Relaxed structures: AuInS2

Biaxial strain was applied to AuInS2 in the (001) plane. Positive strain is tensile. Indices refer to the conventional cell of the ordered crystal (P42/m). The atoms and the rest of the lattice relaxed, so that the only stress is the imposed one.

AuInS2 (P42/m), relaxed in HSE06 (VASP):
{"group": "P4_2/m", "cell": {"a": 6.38, "c": 6.778}, "sites": [["Au", "2c", 0, 0.5, 0], ["In", "2e", 0, 0, 0.25], ["S", "4j", 0.2038, 0.7948, 0.5]]}

AuInS2 (P42/m), -0.5% biaxial strain in the (001) plane, relaxed in HSE06 (VASP):
{"group": "P4_2/m", "cell": {"a": 6.35, "c": 6.781}, "sites": [["Au", "2c", 0, 0.5, 0], ["In", "2e", 0, 0, 0.25], ["S", "4j", 0.2032, 0.7924, 0.5]]}

AuInS2 (P42/m), -0.5% biaxial strain in the (001) plane, relaxed in PBEsol (VASP) (doubtful: it relaxed to a cell whose proportions differ from the given one's by over 8%):
{"group": "P4_2/m", "cell": {"a": 5.801, "c": 6.792}, "sites": [["Au", "2c", 0, 0.5, 0], ["In", "2e", 0, 0, 0.25], ["S", "4j", 0.1966, 0.7471, 0.5]]}

AuInS2 (P42/m), -0.5% biaxial strain in the (001) plane, relaxed in r2SCAN (VASP) (doubtful: it relaxed to a cell whose proportions differ from the given one's by over 8%):
{"group": "P4_2/m", "cell": {"a": 5.886, "c": 6.823}, "sites": [["Au", "2c", 0, 0.5, 0], ["In", "2e", 0, 0, 0.25], ["S", "4j", 0.1964, 0.7529, 0.5]]}

AuInS2 (P42/m), +0.5% biaxial strain in the (001) plane, relaxed in HSE06 (VASP):
{"group": "P4_2/m", "cell": {"a": 6.414, "c": 6.772}, "sites": [["Au", "2c", 0, 0.5, 0], ["In", "2e", 0, 0, 0.25], ["S", "4j", 0.2027, 0.2043, 0]]}

AuInS2 (P42/m), +0.5% biaxial strain in the (001) plane, relaxed in PBEsol (VASP) (doubtful: it relaxed to a cell whose proportions differ from the given one's by over 8%):
{"group": "P4_2/m", "cell": {"a": 5.859, "c": 6.78}, "sites": [["Au", "2c", 0, 0.5, 0], ["In", "2e", 0, 0, 0.25], ["S", "4j", 0.1979, 0.7519, 0.5]]}

AuInS2 (P42/m), +0.5% biaxial strain in the (001) plane, relaxed in r2SCAN (VASP) (doubtful: it relaxed to a cell whose proportions differ from the given one's by over 8%):
{"group": "P4_2/m", "cell": {"a": 5.945, "c": 6.809}, "sites": [["Au", "2c", 0, 0.5, 0], ["In", "2e", 0, 0, 0.25], ["S", "4j", 0.1976, 0.7575, 0.5]]}

AuInS2 (P42/m), +1% biaxial strain in the (001) plane, relaxed in HSE06 (VASP):
{"group": "P4_2/m", "cell": {"a": 6.446, "c": 6.769}, "sites": [["Au", "2c", 0, 0.5, 0], ["In", "2e", 0, 0, 0.25], ["S", "4j", 0.2003, 0.2048, 0]]}

AuInS2 (P42/m), +1% biaxial strain in the (001) plane, relaxed in PBEsol (VASP) (doubtful: it relaxed to a cell whose proportions differ from the given one's by over 8%):
{"group": "P4_2/m", "cell": {"a": 5.889, "c": 6.775}, "sites": [["Au", "2c", 0, 0.5, 0], ["In", "2e", 0, 0, 0.25], ["S", "4j", 0.1986, 0.7542, 0.5]]}

AuInS2 (P42/m), +1% biaxial strain in the (001) plane, relaxed in r2SCAN (VASP) (doubtful: it relaxed to a cell whose proportions differ from the given one's by over 8%):
{"group": "P4_2/m", "cell": {"a": 5.975, "c": 6.802}, "sites": [["Au", "2c", 0, 0.5, 0], ["In", "2e", 0, 0, 0.25], ["S", "4j", 0.1982, 0.7598, 0.5]]}

AuInS2 (P42/m), +1% biaxial strain in the (001) plane, other dimensions held, relaxed in HSE06 (VASP):
{"group": "P4_2/m", "cell": {"a": 6.446, "c": 6.779}, "sites": [["Au", "2c", 0, 0.5, 0], ["In", "2e", 0, 0, 0.25], ["S", "4j", 0.2001, 0.2047, 0]]}

AuInS2 (P42/m), +1% biaxial strain in the (001) plane, other dimensions held, relaxed in PBEsol (VASP) (doubtful: it relaxed to a cell whose proportions differ from the given one's by over 8%):
{"group": "P4_2/m", "cell": {"a": 5.889, "c": 6.786}, "sites": [["Au", "2c", 0, 0.5, 0], ["In", "2e", 0, 0, 0.25], ["S", "4j", 0.1984, 0.7545, 0.5]]}

AuInS2 (P42/m), +1% biaxial strain in the (001) plane, other dimensions held, relaxed in r2SCAN (VASP) (doubtful: it relaxed to a cell whose proportions differ from the given one's by over 8%):
{"group": "P4_2/m", "cell": {"a": 5.975, "c": 6.814}, "sites": [["Au", "2c", 0, 0.5, 0], ["In", "2e", 0, 0, 0.25], ["S", "4j", 0.1981, 0.76, 0.5]]}
